Relaxed structures: ScAl3N4

The amount of Si in ScAl3N4 was varied, by putting it in place of one N atom (site 2 of 4) in cells of 32, 16 and 8 atoms. In each cell the atoms and the lattice relaxed.

Si substituting for N (site 2 of 4) in ScAl3N4 (Pm), 6.25% Si, spin-polarized, relaxed in PBEsol (Quantum ESPRESSO):
32
Lattice="-5.1784 0 -5.6235 5.2593 0 -5.69 5.2188 -6.4409 -0.0332" pbc="T T T"
N 0.737 -1.562 -10.355
N 3.215 -3.169 -9.49
Al -0.128 -0.24 -9.231
Sc 2.627 -0.02 -7.685
N 0.517 -3.203 -7.619
Sc 2.648 -6.428 -7.469
Sc 2.648 -3.234 -7.469
N 5.73 -3.106 -7.482
N 0.512 -0.115 -7.449
Al -0.127 -4.831 -6.845
N 3.511 -4.831 -6.578
Al 5.365 -4.831 -6.638
N -1.922 -1.667 -6.473
Al -0.017 -1.696 -6.512
N 3.297 -1.553 -6.506
Al 5.202 -1.525 -6.545
Al 3.114 -4.831 -4.764
N 5.955 -4.831 -4.765
Al 7.933 -4.831 -4.783
Al 2.639 -1.641 -4.755
Si 0.788 -4.831 -4.695
N 0.697 -1.659 -4.698
Al -2.579 -1.579 -4.721
N 3.472 -3.158 -3.944
Al 5.358 -3.199 -3.875
N -1.747 -0.063 -3.911
N 3.175 -0.051 -3.833
Al 0.139 -0.022 -3.842
Al -0.169 -2.98 -3.574
Sc 2.587 -3.2 -2.028
N 0.476 -0.017 -1.962
N 3.146 -4.831 -0.948

Si substituting for N (site 2 of 4) in ScAl3N4 (Pm), 12.5% Si, relaxed in PBEsol (Quantum ESPRESSO):
16
Lattice="-5.4334 3.2114 -0.0287 5.4334 3.2114 0.0287 -0.027 3.2114 -5.776" pbc="T T T"
Si 0.844 4.817 -4.976
Al -2.699 4.817 -4.806
Al 3.123 4.817 -4.837
N 0.653 8.029 -4.78
N -2 6.405 -3.888
N 3.433 6.441 -3.86
Al -0.115 3.123 -3.726
Al -0.115 6.511 -3.726
N 0.473 3.181 -1.942
Sc 2.628 3.156 -1.886
Sc -2.806 3.267 -1.914
N 0.473 6.454 -1.942
Al -0.284 1.606 -1.158
Al 0.027 4.817 -0.957
N -1.834 4.817 -0.917
N 3.237 4.817 -0.866

Si substituting for N (site 2 of 4) in ScAl3N4 (Pm), 25% Si, relaxed in PBEsol (Quantum ESPRESSO):
8
Lattice="0 -3.1744 0 -5.7942 0 0.3571 0.3803 0 -5.8797" pbc="T T T"
Al -2.077 -1.587 -4.962
Si -4.445 -1.587 -4.386
N -1.779 0 -3.96
Al -0.015 0 -3.51
Sc -3.007 0 -2.04
N -5.245 0 -1.411
N -2.119 -1.587 -0.97
Al -0.168 -1.587 -1.024
